Relaxed structures: SnPSe3

In SnPSe3, one Se atom in 24 (site 2 of 3) was replaced by S, Te or Bi. All runs used one cell of 40 atoms, in which the atoms and the lattice relaxed.

SnPSe3 (P21/c), relaxed in r2SCAN:
{"group": "P2_1/c", "cell": {"a": 7.205, "b": 7.732, "c": 12.143, "beta": 125.35}, "sites": [["P", "4e", 0.1212, 0.6078, 0.063], ["Se", "4e", 0.1141, 0.1955, 0.95], ["Se", "4e", 0.2572, 0.7067, 0.9548], ["Se", "4e", 0.3611, 0.0031, 0.7631], ["Sn", "4e", 0.1879, 0.1316, 0.2039]]}

SnPSe3 (P21/c), relaxed in PBEsol:
{"group": "P2_1/c", "cell": {"a": 6.845, "b": 7.637, "c": 11.51, "beta": 124.96}, "sites": [["P", "4e", 0.1298, 0.6065, 0.0652], ["Se", "4e", 0.1109, 0.1918, 0.9449], ["Se", "4e", 0.2808, 0.7028, 0.9525], ["Se", "4e", 0.3855, 0.0121, 0.7747], ["Sn", "4e", 0.2024, 0.1179, 0.2313]]}

SnPSe3 (P21/c), relaxed in HSE06:
{"group": "P2_1/c", "cell": {"a": 7.338, "b": 7.757, "c": 12.209, "beta": 125.77}, "sites": [["P", "4e", 0.1168, 0.6076, 0.0628], ["Se", "4e", 0.114, 0.1976, 0.951], ["Se", "4e", 0.2475, 0.7072, 0.9544], ["Se", "4e", 0.3567, 0.0017, 0.7623], ["Sn", "4e", 0.1894, 0.1393, 0.2035]]}

S substituting for Se (site 2 of 3) in SnPSe3 (P21/c), 1 in 24, relaxed in r2SCAN:
40
Lattice="7.1924 7.736 -0.0031 -7.1826 7.727 0.0018 -6.9954 -0.0051 9.9015" pbc="T T T"
Se -2.17 5.472 0.446
Se -2.151 13.189 0.447
Se -1.174 1.511 0.498
Se -1.155 9.247 0.491
P 0.427 3.033 0.629
P 0.454 10.761 0.616
Sn -7.252 6.705 2.015
Sn -0.083 6.71 2.023
Se -4.237 7.75 2.345
Se 2.939 7.762 2.338
Se 0.738 3.889 2.612
Se 0.788 11.624 2.595
Sn -3.423 10.584 2.931
Sn -3.4 2.82 2.953
P -3.918 6.895 4.327
P 3.26 6.906 4.322
Se -2.321 13.108 4.447
Se -2.309 5.381 4.463
S -8.652 9.275 4.544
Se -1.323 9.336 4.498
Se -5.66 6.131 5.398
Se 1.52 6.143 5.396
Se -4.67 10.083 5.441
Se -4.678 2.355 5.45
P -10.244 8.571 5.557
P -3.062 8.568 5.57
Sn -3.569 4.884 6.971
Sn -3.568 12.623 6.964
Se -7.747 3.838 7.298
Se -7.728 11.568 7.293
Se -9.909 7.711 7.537
Se -2.738 7.71 7.552
Sn -6.894 8.731 7.884
Sn 0.279 8.753 7.879
P -7.425 4.695 9.28
P -7.408 12.422 9.272
Se -5.815 6.21 9.411
Se -4.802 9.99 9.446
Se -5.808 13.948 9.403
Se -4.825 2.266 9.46

S substituting for Se (site 2 of 3) in SnPSe3 (P21/c), 1 in 24, relaxed in PBEsol:
40
Lattice="6.841 7.6584 0.0158 -6.8304 7.6483 -0.0214 -6.6241 -0.0084 9.3905" pbc="T T T"
Se -2.237 5.375 0.44
Se -2.22 13.027 0.434
Se -1.115 1.47 0.529
Se -1.109 9.132 0.512
P 0.458 3.017 0.622
P 0.479 10.666 0.609
Sn -6.956 6.731 2.126
Se -4.109 7.744 2.095
Se 2.712 7.754 2.112
Sn -0.15 6.747 2.166
Sn -3.182 10.582 2.532
Sn -3.136 2.89 2.552
Se 0.801 3.931 2.599
Se 0.848 11.581 2.583
P -3.761 6.84 4.076
P 3.069 6.85 4.093
Se -2.178 5.302 4.184
Se -2.189 12.945 4.169
S -8.029 9.113 4.273
Se -1.07 9.207 4.253
Se -5.545 6.109 5.128
Se -4.423 2.356 5.214
Se 1.288 6.121 5.151
Se -4.438 10.004 5.199
P -9.664 8.467 5.27
P -2.851 8.47 5.305
Se -7.436 3.721 6.796
Se -7.426 11.378 6.792
Sn -3.442 12.379 6.835
Sn -3.45 4.733 6.858
Sn -6.474 8.537 7.243
Sn 0.368 8.56 7.23
Se -9.32 7.553 7.25
Se -2.49 7.563 7.283
P -7.083 4.63 8.776
P -7.067 12.28 8.766
Se -5.5 6.171 8.874
Se -4.368 9.918 8.944
Se -5.494 13.829 8.868
Se -4.384 2.28 8.955

S substituting for Se (site 2 of 3) in SnPSe3 (P21/c), 1 in 24, relaxed in HSE06:
40
Lattice="7.3584 7.7639 0.0025 -7.3439 7.7507 -0.0056 -7.1456 -0.0083 9.8809" pbc="T T T"
Se -1.184 1.536 0.493
Se -2.138 5.496 0.45
Se -1.165 9.294 0.483
Se -2.116 13.239 0.451
P 0.41 3.048 0.625
P 0.436 10.8 0.613
Sn -7.39 6.664 2.006
Sn -0.059 6.675 2.019
Se -4.308 7.761 2.342
Se 3.025 7.775 2.34
Se 0.745 3.898 2.6
Se 0.785 11.651 2.588
Sn -3.498 2.765 2.949
Sn -3.513 10.554 2.923
P -3.969 6.917 4.32
P 3.364 6.926 4.318
Se -2.383 13.164 4.438
Se -2.367 5.413 4.459
S -8.929 9.303 4.512
Se -1.424 9.367 4.482
Se -4.771 2.343 5.436
Se -5.699 6.144 5.396
Se 1.637 6.154 5.399
Se -4.752 10.099 5.426
P -10.51 8.59 5.536
P -3.153 8.592 5.559
Sn -3.615 12.723 6.949
Sn -3.615 4.962 6.96
Se -7.894 3.86 7.283
Se -7.869 11.616 7.278
Se -10.145 7.742 7.509
Se -2.812 7.745 7.536
Sn -7.059 8.818 7.867
Sn 0.274 8.843 7.868
P -7.553 4.709 9.259
P -7.533 12.461 9.252
Se -5.004 2.268 9.429
Se -5.952 6.216 9.393
Se -4.98 10.016 9.42
Se -5.94 13.976 9.387

Te substituting for Se (site 2 of 3) in SnPSe3 (P21/c), 1 in 24, relaxed in r2SCAN:
40
Lattice="7.2349 7.7221 0.0061 -7.2542 7.7392 0.0074 -7.0483 0.0166 9.9396" pbc="T T T"
Se -1.169 1.508 0.485
Se -2.167 5.441 0.46
Se -1.22 9.236 0.502
Se -2.2 13.217 0.467
P 0.445 3.022 0.61
P 0.381 10.76 0.645
Sn -7.343 6.739 2.029
Sn -0.082 6.718 2.008
Se 2.957 7.74 2.381
Se -4.305 7.783 2.377
Se 0.804 3.888 2.586
Se 0.678 11.603 2.634
Sn -3.527 2.901 2.919
Sn -3.404 10.582 2.977
P -3.976 6.913 4.351
P 3.284 6.884 4.361
Se -2.388 5.369 4.461
Se -1.348 9.312 4.535
Te -8.407 9.454 4.451
Se -2.342 13.128 4.512
Se -5.713 6.146 5.43
Se 1.55 6.095 5.43
Se -4.711 2.349 5.454
Se -4.679 10.102 5.487
P -10.359 8.568 5.621
P -3.095 8.56 5.612
Sn -3.634 4.883 6.98
Sn -3.609 12.62 7.019
Se -7.8 3.852 7.334
Se -7.84 11.595 7.352
Se -10.059 7.722 7.613
Se -2.775 7.694 7.588
Sn 0.273 8.739 7.928
Sn -7.02 8.794 7.921
P -7.474 4.71 9.313
P -7.511 12.455 9.339
Se -5.882 6.242 9.442
Se -4.872 2.264 9.472
Se -4.925 10.014 9.511
Se -5.887 13.955 9.464

Te substituting for Se (site 2 of 3) in SnPSe3 (P21/c), 1 in 24, relaxed in PBEsol:
40
Lattice="6.8858 7.6217 0.0354 -6.8917 7.6269 -0.0222 -6.6618 0.011 9.4494" pbc="T T T"
Se -2.227 5.354 0.448
Se -1.134 1.467 0.49
Se -1.151 9.073 0.518
Se -2.254 12.998 0.465
P 0.471 2.986 0.593
P 0.422 10.624 0.631
Sn -7.041 6.743 2.142
Se -4.168 7.734 2.141
Sn -0.136 6.733 2.165
Se 2.734 7.702 2.176
Sn -3.281 2.957 2.529
Se 0.874 3.892 2.572
Sn -3.129 10.534 2.593
Se 0.744 11.509 2.623
P -3.803 6.821 4.116
Se -2.235 5.26 4.199
P 3.09 6.798 4.157
Te -7.814 9.342 4.18
Se -2.184 12.922 4.24
Se -1.083 9.148 4.296
Se -4.486 2.343 5.231
Se 1.32 6.03 5.206
Se -5.575 6.077 5.181
P -9.789 8.433 5.335
Se -4.423 9.993 5.271
P -2.867 8.425 5.362
Se -7.473 3.74 6.852
Sn -3.485 4.7 6.875
Se -7.496 11.356 6.862
Sn -3.468 12.356 6.94
Se -9.421 7.549 7.323
Se -2.521 7.517 7.339
Sn -6.529 8.543 7.287
Sn 0.358 8.521 7.331
P -7.11 4.638 8.831
Se -5.527 6.177 8.943
P -7.142 12.27 8.851
Se -5.531 13.786 8.949
Se -4.427 2.239 8.981
Se -4.455 9.904 9.026

Te substituting for Se (site 2 of 3) in SnPSe3 (P21/c), 1 in 24, relaxed in HSE06:
40
Lattice="7.3716 7.7399 0.0127 -7.3989 7.7641 0.0024 -7.1773 0.0212 9.9122" pbc="T T T"
Se -1.182 1.517 0.48
Se -2.141 5.455 0.472
Se -1.23 9.274 0.503
Se -2.179 13.253 0.479
P 0.42 3.024 0.61
P 0.361 10.791 0.644
Sn -7.469 6.706 2.024
Sn -0.061 6.674 2.009
Se -4.375 7.801 2.37
Se 3.042 7.752 2.381
Se 0.785 3.873 2.586
Se 0.681 11.628 2.626
Sn -3.613 2.857 2.899
Sn -3.508 10.561 2.962
P -4.029 6.937 4.339
Se -2.453 5.399 4.448
P 3.388 6.91 4.358
Te -8.636 9.5 4.433
Se -1.45 9.347 4.513
Se -2.398 13.182 4.506
Se -4.778 2.346 5.433
Se 1.66 6.121 5.43
Se -5.758 6.167 5.421
Se -4.764 10.119 5.469
P -10.573 8.604 5.599
P -3.186 8.587 5.593
Sn -3.686 4.95 6.961
Sn -3.659 12.716 7.005
Se -7.931 3.873 7.318
Se -7.979 11.639 7.335
Se -2.845 7.726 7.562
Se -10.268 7.765 7.587
Sn 0.256 8.818 7.905
Sn -7.178 8.88 7.893
P -7.588 4.719 9.293
P -7.629 12.49 9.318
Se -5.032 2.27 9.44
Se -6.004 6.241 9.423
Se -6.018 13.986 9.444
Se -5.086 10.046 9.474

Bi substituting for Se (site 2 of 3) in SnPSe3 (P21/c), 1 in 24, relaxed in r2SCAN:
40
Lattice="7.2075 7.8946 -0.003 -7.0836 7.7828 0.1046 -7.0254 0.0099 9.9217" pbc="T T T"
Se -2.166 5.531 0.518
Se -1.126 9.502 0.53
Se -1.172 1.564 0.56
P 0.446 11.088 0.598
P 0.442 3.074 0.67
Se -2.084 13.455 0.725
Sn -0.143 6.964 2.031
Sn -7.222 6.715 2.195
Se 2.857 7.973 2.441
Se -4.269 7.997 2.478
Se 0.765 3.95 2.686
Se 0.815 11.857 2.678
Sn -3.663 2.911 2.863
Sn -3.318 10.705 3.089
Se -2.407 5.456 4.32
Bi -7.924 9.59 4.255
P -3.928 7.064 4.438
P 3.147 7.07 4.436
Se -1.182 9.391 4.551
Se -2.315 13.34 4.59
Se -4.608 2.397 5.497
Se 1.416 6.288 5.475
Se -5.625 6.304 5.563
P -10.115 8.575 5.675
P -2.889 8.638 5.689
Se -4.445 10.215 5.666
Se -7.814 11.013 6.524
Sn -3.262 4.622 6.822
Sn -3.387 12.835 7.182
Se -7.727 3.972 7.398
Se -2.535 7.715 7.634
Se -9.849 7.752 7.708
Sn -6.885 8.747 7.986
Sn 0.288 8.787 8
P -7.502 12.743 9.285
P -7.422 4.793 9.391
Se -4.808 10.311 9.527
Se -4.817 2.36 9.57
Se -5.785 6.253 9.607
Se -5.808 14.231 9.615

Bi substituting for Se (site 2 of 3) in SnPSe3 (P21/c), 1 in 24, relaxed in PBEsol:
40
Lattice="6.8502 7.7894 0.062 -6.7467 7.6929 0.0248 -6.587 0.0092 9.4588" pbc="T T T"
Se -2.232 5.384 0.485
Se -1.109 1.51 0.562
P 0.487 3.038 0.623
Se -1.074 9.336 0.569
P 0.456 10.958 0.613
Se -2.12 13.223 0.674
Sn -6.933 6.635 2.166
Sn -0.14 6.962 2.159
Se -4.096 7.959 2.218
Se 2.675 7.9 2.279
Sn -3.275 3 2.442
Se 0.87 4.012 2.611
Sn -3.016 10.704 2.741
Se 0.817 11.76 2.689
Bi -7.351 9.503 3.984
Se -2.267 5.357 4.14
P -3.76 7.002 4.176
P 3.004 6.979 4.278
Se -0.958 9.266 4.353
Se -2.151 13.127 4.352
Se -4.42 2.34 5.247
Se 1.215 6.216 5.283
Se -5.523 6.274 5.274
P -9.54 8.495 5.35
Se -4.25 10.127 5.439
P -2.719 8.528 5.453
Se -7.44 10.93 6.289
Sn -3.252 4.533 6.68
Se -7.343 3.817 6.919
Sn -3.292 12.613 7.097
Se -2.356 7.55 7.393
Se -9.218 7.612 7.378
Sn 0.447 8.624 7.414
Sn -6.347 8.567 7.481
P -7.064 12.545 8.774
P -7.002 4.705 8.9
Se -4.318 2.318 9.055
Se -5.395 6.196 9.097
Se -5.39 14.045 9.125
Se -4.291 10.18 9.152

Bi substituting for Se (site 2 of 3) in SnPSe3 (P21/c), 1 in 24, relaxed in HSE06:
40
Lattice="7.3367 7.9193 -0.0278 -7.1986 7.796 0.1619 -7.2026 0.0257 9.9192" pbc="T T T"
Se -2.154 5.541 0.531
Se -1.128 9.535 0.519
Se -1.191 1.569 0.571
P 0.431 11.112 0.613
P 0.41 3.078 0.689
Se -2.049 13.468 0.782
Sn -0.149 6.932 2.049
Sn -7.32 6.687 2.26
Se 2.89 8.016 2.414
Se -4.361 8.017 2.517
Se 0.72 3.943 2.701
Se 0.791 11.835 2.697
Sn -3.811 2.89 2.833
Sn -3.435 10.694 3.121
Se -2.441 5.504 4.325
Bi -8.123 9.622 4.272
P 3.212 7.136 4.409
P -3.974 7.081 4.462
Se -1.291 9.419 4.555
Se -2.392 13.408 4.607
Se -4.67 2.426 5.498
Se 1.493 6.369 5.47
Se -5.641 6.281 5.6
P -10.3 8.63 5.709
P -2.981 8.661 5.705
Se -4.537 10.222 5.694
Se -7.968 11.037 6.515
Sn -3.314 4.695 6.812
Sn -3.445 12.938 7.191
Se -7.896 3.993 7.421
Se -2.599 7.734 7.638
Se -10.023 7.795 7.733
Sn -7.055 8.806 7.991
Sn 0.227 8.862 7.996
P -7.666 12.789 9.313
P -7.592 4.81 9.408
Se -5.024 2.381 9.596
Se -5.96 6.259 9.642
Se -4.987 10.375 9.552
Se -5.985 14.27 9.657
